Relaxed structures: Cd4ZnS3Se2

In Cd4ZnS3Se2, a fraction x of the Cd atoms was replaced by Mg. Every composition used one cell of 20 atoms with 8 of these sites, and the atoms and the lattice relaxed.

Cd4ZnS3Se2 (Cm), relaxed in r2SCAN (VASP):
{"group": "Cm", "cell": {"a": 7.169, "b": 20.967, "c": 4.136, "beta": 125.22}, "sites": [["Cd", "4b", 0.0136, 0.1927, 0.0139], ["Cd", "4b", 0.4947, 0.0913, 0.9948], ["S", "2a", 0.2853, 0.5, 0.2847], ["S", "4b", 0.2389, 0.0891, 0.2389], ["Se", "4b", 0.2368, 0.3023, 0.2371], ["Zn", "2a", 0.4966, 0.5, 0.9957]]}

Cd4ZnS3Se2 (Cm), relaxed in PBEsol (VASP):
{"group": "Cm", "cell": {"a": 7.119, "b": 20.777, "c": 4.105, "beta": 125.21}, "sites": [["Cd", "4b", 0.0057, 0.4086, 0.0059], ["Cd", "4b", 0.4862, 0.3075, 0.9863], ["S", "2a", 0.2155, 0, 0.7151], ["S", "4b", 0.2604, 0.4109, 0.7605], ["Se", "4b", 0.2626, 0.1977, 0.7627], ["Zn", "2a", 0.0046, 0, 0.0041]]}

Mg3Cd5Zn2S6Se4 (P1), relaxed in PBEsol (VASP):
20
Lattice="-4.0683 0.0019 -5.7627 -4.0626 -0.0024 5.7587 2.0348 10.3071 2.8775" pbc="T T T"
Zn -4.07 0.013 -5.735
Mg -2.026 1.884 -2.838
S -4.02 1.843 -1.413
Se -4.068 6.286 -1.337
Cd -4.071 3.984 -0.082
Zn -4.067 0.005 0.025
Mg -4.067 8.438 0.038
Cd 0.001 8.418 0.024
S -6.097 0.055 1.273
Se -6.143 4.017 1.508
Se -1.976 4.072 1.472
S -2.08 8.472 1.467
Cd -6.1 6.313 2.78
Cd -2.032 6.334 2.793
Cd -2.037 1.888 2.913
S -0.002 10.256 4.15
S -4.109 1.879 4.374
Se -4.067 6.18 4.417
Mg -4.043 3.951 5.673
S -1.985 8.468 7.235

Mg2Cd2ZnS3Se2 (P1), relaxed in r2SCAN (VASP):
20
Lattice="-4.0858 -0.0008 -5.7508 -4.0866 0.0006 5.7514 2.0431 10.3338 2.8767" pbc="T T T"
Zn -4.086 0.018 -5.729
Mg -2.043 1.908 -2.835
S -4.086 1.84 -1.467
Se -4.086 6.247 -1.448
Cd -4.086 3.981 -0.082
Zn -4.086 0.019 0.022
Cd -4.086 8.431 0.031
Cd 0 8.431 0.031
S -6.129 0.076 1.284
S -2.043 0.076 1.284
Se -6.129 4.083 1.573
Se -2.043 4.083 1.573
S -2.043 8.423 1.56
Mg -6.13 6.324 2.807
Mg -2.044 6.324 2.807
Mg -2.043 1.909 2.916
S -4.086 1.84 4.284
Se -4.087 6.248 4.304
Cd -4.086 3.981 5.669
S -2.043 8.424 7.311

Mg2Cd2ZnS3Se2 (P1), relaxed in PBEsol (VASP):
20
Lattice="-4.0676 0 -5.7189 -4.0675 -0.0001 5.7188 2.034 10.2912 2.8593" pbc="T T T"
Zn -4.065 0.016 -5.692
Mg -2.034 1.893 -2.813
S -4.068 1.836 -1.44
Se -4.068 6.22 -1.429
Cd -4.068 3.965 -0.082
Zn -4.065 0.016 0.027
Cd -4.067 8.397 0.027
Cd 0 8.397 0.027
S -6.1 0.06 1.271
S -2.032 0.06 1.271
S -2.034 8.406 1.533
Se -6.102 4.063 1.555
Se -2.035 4.063 1.555
Mg -6.102 6.308 2.779
Mg -2.035 6.308 2.779
Mg -2.034 1.893 2.906
S -4.068 1.836 4.279
Se -4.068 6.22 4.29
Cd -4.068 3.965 5.637
S -2.034 8.406 7.252

Mg7CdZn2S6Se4 (P1), relaxed in PBEsol (VASP):
20
Lattice="-4.0281 0.0012 -5.6676 -4.0286 -0.0014 5.6679 2.0143 10.2164 2.8314" pbc="T T T"
Zn -4.027 0.022 -5.64
Mg -2.014 1.871 -2.788
S -4.029 1.867 -1.389
Se -4.082 6.178 -1.321
Mg -4.021 3.94 -0.082
Zn -4.027 -0.001 0.028
Mg -4.022 8.339 0.035
Mg -0.006 8.333 0.036
S -2.011 0.008 1.298
Se -6.043 3.977 1.446
S -2.014 8.344 1.446
Se -2.015 4.036 1.471
Mg -2.014 6.263 2.737
Cd -6.044 6.255 2.751
Mg -2.014 1.897 2.871
S -4.029 10.212 4.126
S -4.028 1.883 4.276
Se -3.976 6.178 4.343
Mg -4.037 3.947 5.588
S -2.015 8.398 7.086

Mg4ZnS3Se2 (Cm), relaxed in r2SCAN (VASP):
{"group": "Cm", "cell": {"a": 6.961, "b": 20.343, "c": 4.031, "beta": 125.38}, "sites": [["Mg", "4b", 0.0127, 0.194, 0.0132], ["Mg", "4b", 0.4929, 0.0932, 0.993], ["S", "2a", 0.2678, 0.5, 0.267], ["S", "4b", 0.2455, 0.0926, 0.2455], ["Se", "4b", 0.2421, 0.3024, 0.2425], ["Zn", "2a", 0.4957, 0.5, 0.9945]]}

Mg4ZnS3Se2 (Cm), relaxed in PBEsol (VASP):
{"group": "Cm", "cell": {"a": 6.94, "b": 20.358, "c": 4.02, "beta": 125.4}, "sites": [["Mg", "4b", 0.0138, 0.1936, 0.0138], ["Mg", "4b", 0.4932, 0.0927, 0.9931], ["S", "2a", 0.2705, 0.5, 0.2707], ["S", "4b", 0.2446, 0.0918, 0.2446], ["Se", "4b", 0.2405, 0.3024, 0.2404], ["Zn", "2a", 0.4953, 0.5, 0.9954]]}
